Relaxed structures: Mo4SeS7

One point defect at a time was put into Mo4SeS7: Se-on-S antisite (site 2 of 7); S vacancy (site 4 of 7). The perfect cell has 24 atoms. Its lattice was held, and the atoms relaxed.

A neutral Se-on-S antisite (site 2 of 7) in Mo4SeS7 (Cm), 24-atom cell, relaxed in PBE+D3(BJ) (VASP):
24
Lattice="3.1638 5.4772 0.0009 -3.1638 5.4772 0.0009 -1.5819 -2.7367 12.171" pbc="T T T"
S -1.585 4.578 1.431
S 1.585 4.578 1.431
S 0 7.318 1.434
S 0 1.839 1.459
Mo 0 3.682 2.992
Mo -1.57 6.396 2.997
Mo 1.57 6.396 2.997
Mo 0 9.143 2.997
S -1.582 4.575 4.557
S 1.582 4.575 4.557
S 0 7.319 4.555
Se 0 1.848 4.714
Se -1.588 0.897 7.468
Se -1.576 6.374 7.469
S -3.164 3.64 7.63
S 0 3.642 7.632
Mo -1.581 -0.94 9.192
Mo -3.164 1.829 9.195
Mo 0 1.827 9.19
Mo -1.583 4.537 9.193
S -1.581 0.899 10.732
S -1.583 6.376 10.732
S -3.164 3.643 10.76
S 0 3.64 10.758

A neutral S vacancy (site 4 of 7) in Mo4SeS7 (Cm), 24-atom cell, relaxed in PBE+D3(BJ) (VASP):
23
Lattice="3.1638 5.4772 0.0009 -3.1638 5.4772 0.0009 -1.5819 -2.7367 12.171" pbc="T T T"
S 0 1.829 1.453
S -1.579 4.564 1.452
S 1.579 4.564 1.451
S 0 7.303 1.453
Mo 0 3.653 3.015
Mo -1.582 6.39 3.014
Mo 1.582 6.39 3.014
Mo 0 9.13 3.012
S -0.001 1.828 4.573
S -1.583 4.562 4.577
S 1.583 4.562 4.576
S 0 7.307 4.572
Se -1.582 0.912 7.47
Se -1.582 6.423 7.474
S -3.196 3.637 7.64
S 0.032 3.637 7.64
Mo -1.582 -0.895 9.188
Mo -3.135 1.828 9.187
Mo -0.029 1.828 9.187
Mo -1.582 4.551 9.188
S -3.153 3.659 10.748
S -0.01 3.659 10.748
S -1.582 6.38 10.719
